Monoclinic Ag2GaAlO4 from first principles

Ag2GaAlO4 was modelled from Li2GaAlO4 (Pc; itself made from LiGaO2 by substitution) by replacing Li by Ag.

Structure relaxed by PBEsol in the program VASP. Also run on that structure: the hybrid HSE06@PBE (GPAW) and r2SCAN (VASP). Relaxed separately: the machine-learned potential SevenNet-0.

Computing times, on virtual CPUs of a shared server
Method | k-points | One run
PBEsol (VASP) | 6×5×5 | not given
r2SCAN (VASP) | 6×5×5 | not given
HSE06@PBE (GPAW) | 3×3×3 | 6 min on 6 CPUs
SevenNet-0 | n/a | under 1 s on 1 CPU
One run is the wall time to compute the 16-atom cell from scratch, at fixed geometry with those k-points, plus any analysis of its bands, orbitals and charges, which differs between methods.

data_Ag2GaAlO4
_symmetry_space_group_name_H-M 'Pc'
_symmetry_Int_Tables_number 7
_cell_length_a 5.501
_cell_length_b 6.982
_cell_length_c 5.405
_cell_angle_alpha 90
_cell_angle_beta 90.31
_cell_angle_gamma 90
loop_
_atom_site_label
_atom_site_fract_x
_atom_site_fract_y
_atom_site_fract_z
Ag1 0.019 0.0984 0.4406
Ag2 0.5043 0.6147 0.0543
O1 0.3303 0.6759 0.4699
O2 0.8176 0.1755 0.0466
O3 0.9299 0.5983 0.0978
O4 0.4385 0.0778 0.3874
Al1 0.5037 0.1256 0.0728
Ga1 0.003 0.6257 0.4306

Al has 4 O at 1.77 Å; Ga has 4 O at 1.84 to 1.85 Å; Ag has 4 O at 2.28 to 2.48 Å.

At 0 K, SevenNet-0 finds no imaginary vibration in a supercell of 64 atoms.

Band gap (eV): PBEsol gives 0.46, HSE06@PBE gives 1.99, r2SCAN gives 0.93
Formation energy (eV/atom): PBEsol gives −1.559, SevenNet-0 gives −1.555
Volume per atom (Å³): PBEsol gives 12.98, SevenNet-0 gives 13.68
Bulk modulus (GPa): SevenNet-0 gives 101
Harmonic-mean electron mass (m_e): PBEsol gives 0.290, r2SCAN gives 0.315
Harmonic-mean hole mass (m_e): PBEsol gives 3.32, r2SCAN gives 3.40

In PBEsol the gap is indirect; the valence edge is mainly Ag d and O p; the conduction edge is mainly Ag s, O s and Ag d.